Relaxed structures: BaMnO3

In BaMnO3, one O atom in 18 (site 3 of 3) was replaced by N or S. All runs used one cell of 30 atoms, in which the atoms and the lattice relaxed.

BaMnO3 (R3m), spin-polarized, relaxed in r2SCAN:
{"group": "R3m", "cell": {"a": 5.664, "c": 20.876}, "sites": [["Ba", "3a", 0, 0, 0.2186], ["Ba", "3a", 0, 0, 0.782], ["Ba", "3a", 0, 0, 0.9995], ["Mn", "3a", 0, 0, 0.3813], ["Mn", "3a", 0, 0, 0.4997], ["Mn", "3a", 0, 0, 0.6197], ["O", "9b", 0.0001, 0.5, 0], ["O", "9b", 0.0401, 0.5201, 0.2251], ["O", "9b", 0.1862, 0.3724, 0.108]]}

BaMnO3 (R3m), spin-polarized, relaxed in PBEsol:
{"group": "R3m", "cell": {"a": 5.605, "c": 20.647}, "sites": [["Ba", "3a", 0, 0, 0.0008], ["Ba", "3a", 0, 0, 0.2172], ["Ba", "3a", 0, 0, 0.7816], ["Mn", "3a", 0, 0, 0.3797], ["Mn", "3a", 0, 0, 0.5008], ["Mn", "3a", 0, 0, 0.6184], ["O", "9b", 0.0348, 0.5174, 0.2255], ["O", "9b", 0.167, 0.3339, 0.3334], ["O", "9b", 0.1853, 0.3706, 0.1083]]}

BaMnO3 (R3m), spin-polarized, relaxed in HSE06:
{"group": "R3m", "cell": {"a": 5.656, "c": 20.893}, "sites": [["Ba", "3a", 0, 0, 0.0005], ["Ba", "3a", 0, 0, 0.2191], ["Ba", "3a", 0, 0, 0.7804], ["Mn", "3a", 0, 0, 0.3807], ["Mn", "3a", 0, 0, 0.5002], ["Mn", "3a", 0, 0, 0.6185], ["O", "9b", 0, 0.5, 0], ["O", "9b", 0.0415, 0.5208, 0.2254], ["O", "9b", 0.1878, 0.3757, 0.1081]]}

N substituting for O (site 3 of 3) in BaMnO3 (R3m), 1 in 18, spin-polarized, relaxed in r2SCAN (doubtful):
30
Lattice="2.8404 4.9197 0 -2.8319 4.9148 0.0069 2.8177 -1.6268 13.9339" pbc="T T T"
Mn 0.001 3.279 0.984
O 0.009 1.824 2.272
N -1.203 3.974 2.259
O 1.265 4 2.272
Ba -0.012 6.567 2.409
Mn -0.024 3.293 3.484
Ba 2.809 4.938 4.604
O -0.009 4.731 4.709
O 1.579 7.482 4.709
O 1.253 2.556 4.752
Mn -0.005 3.283 5.965
Ba 2.814 1.655 6.983
O 1.392 4.117 6.981
O 4.229 4.118 6.96
O 2.811 6.575 6.981
Mn 2.822 4.931 7.956
O 1.232 0.728 9.229
O 2.825 3.489 9.229
O 1.58 5.648 9.243
Ba -0.014 3.288 9.363
Mn 2.832 4.924 10.461
Ba 2.829 1.646 11.513
O 1.583 4.201 11.681
O 4.089 4.199 11.666
O 2.834 6.368 11.681
Mn 2.829 4.927 12.935
O 1.415 0.822 13.936
Ba -0.024 3.294 13.889
O 2.836 3.283 13.936
O 1.451 5.722 13.938

N substituting for O (site 3 of 3) in BaMnO3 (R3m), 1 in 18, spin-polarized, relaxed in PBEsol:
30
Lattice="2.8079 4.8634 0 -2.8024 4.8602 0.0077 2.7851 -1.608 13.7629" pbc="T T T"
O 0.007 4.864 0.01
O 1.407 7.289 0.01
Mn -0.004 3.245 0.969
O 0.022 1.78 2.246
O 1.277 3.954 2.246
N -1.182 3.925 2.259
Ba -0.018 6.495 2.392
Mn -0.068 3.281 3.427
Ba 2.774 4.883 4.517
O 1.249 2.521 4.685
O -0.013 4.699 4.653
O 1.539 7.388 4.653
Mn 0.002 3.241 5.882
Ba 2.784 1.635 6.899
O 1.381 4.066 6.889
O 4.19 4.065 6.877
O 2.785 6.498 6.889
Mn 2.793 4.872 7.842
O 1.232 0.727 9.119
O 2.794 3.433 9.119
O 1.55 5.59 9.13
Ba -0.014 3.25 9.254
Mn 2.799 4.869 10.343
Ba 2.797 1.627 11.359
O 1.545 4.142 11.541
O 4.059 4.141 11.532
O 2.801 6.318 11.541
Mn 2.795 4.871 12.774
Ba 5.582 3.262 13.738
O 1.411 5.67 13.758

S substituting for O (site 3 of 3) in BaMnO3 (R3m), 1 in 18, spin-polarized, relaxed in r2SCAN:
30
Lattice="2.8814 4.9907 0 -2.8331 4.9628 -0.0149 2.8863 -1.6664 14.1422" pbc="T T T"
O -1.273 7.389 0.028
Mn 0.072 3.286 0.946
S -1.578 4.238 2.242
O -0.039 1.945 2.301
O 1.178 4.052 2.301
Ba 0.063 6.618 2.432
Mn 0.036 3.306 3.584
O 1.288 2.583 4.819
O 0.048 4.747 4.849
O 1.676 7.567 4.849
Ba 2.838 5.016 4.854
Mn 0.029 3.311 6.075
Ba 2.877 1.666 7.13
O 1.466 4.144 7.115
O 4.322 4.159 7.112
O 2.907 6.64 7.115
Mn 2.899 4.981 8.103
O 1.27 0.713 9.366
O 2.899 3.534 9.366
O 1.655 5.699 9.379
Ba 0.041 3.303 9.463
Mn 2.915 4.971 10.605
Ba 2.906 1.649 11.645
O 1.681 4.242 11.83
O 4.189 4.236 11.763
O 2.93 6.405 11.83
Mn 2.967 4.941 13.104
Ba 0.045 3.301 13.808
O 1.58 0.751 14.018
O 3.021 3.247 14.018

S substituting for O (site 3 of 3) in BaMnO3 (R3m), 1 in 18, spin-polarized, relaxed in PBEsol:
30
Lattice="2.8498 4.9359 0 -2.8002 4.9073 -0.0142 2.8521 -1.6467 13.9898" pbc="T T T"
O -1.251 7.303 0.034
Mn 0.078 3.246 0.922
S -1.561 4.192 2.213
O -0.033 1.905 2.28
O 1.183 4.012 2.28
Ba 0.068 6.542 2.427
Mn 0.037 3.269 3.55
O 1.289 2.546 4.776
O 0.045 4.717 4.793
Ba 2.806 4.961 4.793
O 1.637 7.474 4.793
Mn 0.025 3.276 6.002
O 1.441 4.102 7.039
O 4.267 4.118 7.031
O 2.868 6.573 7.039
Ba 2.84 1.651 7.059
Mn 2.861 4.929 8.003
O 1.266 0.715 9.266
O 2.863 3.482 9.266
O 1.62 5.646 9.283
Ba 0.037 3.269 9.365
Mn 2.881 4.918 10.498
Ba 2.871 1.633 11.499
O 4.16 4.179 11.636
O 1.645 4.186 11.707
O 2.897 6.354 11.707
Mn 2.936 4.886 12.962
Ba 0.047 3.263 13.661
O 1.563 0.742 13.87
O 2.989 3.211 13.87

S substituting for O (site 3 of 3) in BaMnO3 (R3m), 1 in 18, spin-polarized, relaxed in HSE06:
30
Lattice="2.8789 4.9864 0 -2.8284 4.9572 -0.0187 2.8916 -1.6695 14.162" pbc="T T T"
O -1.27 7.382 0.017
Mn 0.063 3.288 0.955
S -1.582 4.237 2.249
O -0.051 1.961 2.3
O 1.155 4.05 2.3
Ba 0.066 6.61 2.371
Mn 0.035 3.304 3.592
O 1.281 2.584 4.821
O 0.054 4.727 4.861
Ba 2.846 5.006 4.881
O 1.691 7.563 4.861
Mn 0.038 3.302 6.08
Ba 2.883 1.66 7.139
O 1.479 4.135 7.124
O 4.327 4.15 7.128
O 2.916 6.624 7.124
Mn 2.906 4.971 8.123
O 1.268 0.701 9.379
Ba 0.049 3.296 9.45
O 2.906 3.538 9.379
O 1.672 5.683 9.391
Mn 2.922 4.961 10.617
Ba 2.913 1.642 11.687
O 1.699 4.238 11.847
O 4.185 4.232 11.782
O 2.937 6.382 11.847
Mn 2.971 4.933 13.114
Ba 0.055 3.293 13.816
O 1.582 0.745 14.038
O 3.025 3.244 14.038
